Relaxed structures: InAl3PAs3

A uniaxial stress strained InAl3PAs3 along [001]. Positive strain is tensile. Indices refer to the conventional cell of the ordered crystal (Pm). The atoms and the rest of the lattice relaxed, so that the only stress is the imposed one.

InAl3PAs3 (Pm), -0.8% uniaxial strain along [001], relaxed in PBEsol (GPAW):
{"group": "Pm", "cell": {"a": 6.642, "b": 4.051, "c": 6.942, "beta": 90.07}, "sites": [["Al", "1a", 0.5047, 0, 0.845], ["Al", "1a", 0.988, 0, 0.1678], ["Al", "1b", 0.5032, 0.5, 0.3229], ["As", "1a", 0.1362, 0, 0.8504], ["As", "1b", 0.1302, 0.5, 0.3128], ["As", "1b", 0.6067, 0.5, 0.6663], ["In", "1b", 0, 0.5, 0.6638], ["P", "1a", 0.6272, 0, 0.1709]]}

InAl3PAs3 (Pm), -1.6% uniaxial strain along [001], relaxed in PBEsol (GPAW):
{"group": "Pm", "cell": {"a": 6.65, "b": 4.063, "c": 6.886, "beta": 90.07}, "sites": [["Al", "1a", 0.5045, 0, 0.8456], ["Al", "1a", 0.9877, 0, 0.1676], ["Al", "1b", 0.5028, 0.5, 0.3233], ["As", "1a", 0.1365, 0, 0.8487], ["As", "1b", 0.1305, 0.5, 0.3107], ["As", "1b", 0.607, 0.5, 0.6679], ["In", "1b", 0.9996, 0.5, 0.6635], ["P", "1a", 0.6274, 0, 0.1727]]}

InAl3PAs3 (Pm), -2.4% uniaxial strain along [001], relaxed in PBEsol (GPAW):
{"group": "Pm", "cell": {"a": 6.657, "b": 4.077, "c": 6.83, "beta": 90.06}, "sites": [["Al", "1a", 0.5043, 0, 0.8463], ["Al", "1a", 0.9874, 0, 0.1673], ["Al", "1b", 0.5025, 0.5, 0.3237], ["As", "1a", 0.1368, 0, 0.8469], ["As", "1b", 0.1308, 0.5, 0.3083], ["As", "1b", 0.6072, 0.5, 0.6697], ["In", "1b", 0.9992, 0.5, 0.6631], ["P", "1a", 0.6277, 0, 0.1747]]}

InAl3PAs3 (Pm), -2.4% uniaxial strain along [001], other dimensions held, relaxed in PBEsol (GPAW):
{"group": "Pm", "cell": {"a": 6.635, "b": 4.039, "c": 6.83, "beta": 90.09}, "sites": [["Al", "1a", 0.5044, 0, 0.846], ["Al", "1a", 0.9872, 0, 0.1675], ["Al", "1b", 0.5025, 0.5, 0.3234], ["As", "1a", 0.1371, 0, 0.8483], ["As", "1b", 0.1311, 0.5, 0.3097], ["As", "1b", 0.6071, 0.5, 0.6684], ["In", "1b", 0.9989, 0.5, 0.663], ["P", "1a", 0.6278, 0, 0.1736]]}
